Crystal record: KAuCl2 (P63/mmc)

The starting structure is a calculated one from the Alexandria database (agm003618509).

HSE06: hybrid DFT (our DFT code), gave the structure
r2SCAN: meta-GGA DFT (our DFT code), relaxed for itself
HISS+SOC: hybrid DFT (our DFT code), relaxed for itself
PET-MAD-S 1.6: machine-learned potential, relaxed for itself

Computing times, on virtual CPUs of a shared AMD EPYC server
Method | k-points | One run
HSE06 (our DFT code) | 6×6×2 | 59 s on 2 CPUs
HSE06 (VASP) | 3×3×1 | not given
r2SCAN (our DFT code) | 6×6×2 | 34 s on 1 CPU
rSCAN (GPAW) | 6×6×2 | not given
MS0 (VASP) | 6×6×2 | not given
HISS+SOC (our DFT code) | 3×3×1 | 90 s on 2 CPUs
PET-MAD-S 1.6 | n/a | under 1 s on 1 CPU
One run is the wall time to compute the 8-atom cell from scratch, at fixed geometry with those k-points, plus any analysis of its bands, orbitals and charges, which differs between methods. Semilocal runs correct the energies, forces and stresses of HSE06 (VASP) and HISS+SOC (our DFT code) for a coarse k-mesh, and a single run's time leaves them out.

HISS is a doubly range-separated hybrid on PBE, with exact exchange only at middle range.

Property | Method and value
Band gap (eV) | HSE06 gives 4.94, r2SCAN gives 3.95, HISS+SOC gives 5.38
Formation energy (eV/atom) | HSE06 gives −1.222, r2SCAN gives −1.249, PET-MAD-S 1.6 gives −1.275
Volume per atom (Å³) | HSE06 gives 39.26, r2SCAN gives 37.68, HISS+SOC gives 38.54, PET-MAD-S 1.6 gives 36.78
Bulk modulus (GPa) | HISS+SOC gives 10
Harmonic-mean electron mass (m_e) | r2SCAN gives 0.702, HISS+SOC gives 0.674
Shear modulus (GPa) | HISS+SOC gives 2
Debye temperature from elasticity (K) | HISS+SOC gives 76

In HSE06 the gap is direct; the valence edge is mainly Au d and Cl p.

At 0 K, HSE06 finds no imaginary vibration at the zone centre, though r2SCAN finds a vibration that is very soft or unstable.

The crystal is hexagonal (P63/mmc). Its primitive cell in POSCAR format:
KAuCl2
1.0
4.9726 0 0
-2.4863 4.3064 0
0 0 14.6677
Cl K Au
4 2 2
Direct
0.3333 0.6667 0.0949
0.6667 0.3333 0.9051
0.6667 0.3333 0.5949
0.3333 0.6667 0.4051
0 0 0
0 0 0.5
0.3333 0.6667 0.25
0.6667 0.3333 0.75

K has 6 Cl at 3.19 Å.